Trigonal W2Se3Te from first principles

This crystal was derived from Mo2Se3Te (R3m; itself made from MoSe2 by substitution) by replacing Mo by W.

How was it computed?
rVV10: plane-wave DFT, gave the structure
HSE06: hybrid DFT, at the rVV10 geometry
r2SCAN+rVV10: meta-GGA DFT, relaxed for itself
HISS: hybrid DFT, at the rVV10 geometry

Computing times, on virtual CPUs of a shared AMD EPYC server
Method | k-points | One run
rVV10 | 12×12×12 | 2.5 min on 1 CPU
r2SCAN+rVV10 | 12×12×12 | 1.8 min on 1 CPU
HISS | 7×7×7 | 54 s on 6 CPUs
HSE06 | 11×11×11 | 69 s on 16 CPUs
One run is the wall time to compute the 6-atom cell from scratch, at fixed geometry with those k-points, plus any analysis of its bands, orbitals and charges, which differs between methods.

Spin-orbit coupling is left out of the properties listed below, though the crystal holds Te and W. HISS is a doubly range-separated hybrid on PBE, with exact exchange only at middle range. The geometry comes from the rVV10 functional, which tends to make lattice constants too large, by up to about 3%.

Where are the atoms?
The crystal is trigonal (R3m). Its primitive cell in extended XYZ format, in Å:
6
Lattice="-3.4142 0 0 1.7071 -2.9568 0 1.7071 0.9856 13.4369" pbc="T T T"
Se 0 -1.971 4.896
Se 0 0 11.836
Se -1.707 -0.986 1.747
W 0 -1.971 0.071
W 0 0 6.556
Te 0 -1.971 8.472

What does the calculation predict?
Property | Method and value
Band gap (eV) | rVV10 gives 0.79, HSE06 gives 1.18, r2SCAN+rVV10 gives 0.93, HISS gives 1.20
Formation energy (eV/atom) | rVV10 gives −0.314, r2SCAN+rVV10 gives −0.455
Volume per atom (Å³) | rVV10 gives 22.61, r2SCAN+rVV10 gives 21.87
Bulk modulus (GPa) | r2SCAN+rVV10 gives 48
Harmonic-mean electron mass (m_e) | HSE06 gives 0.437, r2SCAN+rVV10 gives 0.455
Harmonic-mean hole mass (m_e) | rVV10 gives 1.02, HSE06 gives 0.87, r2SCAN+rVV10 gives 0.97
Shear modulus (GPa) | r2SCAN+rVV10 gives 35

In rVV10 the gap is indirect; the valence edge is mainly W d and Se p; the conduction edge is mainly W d.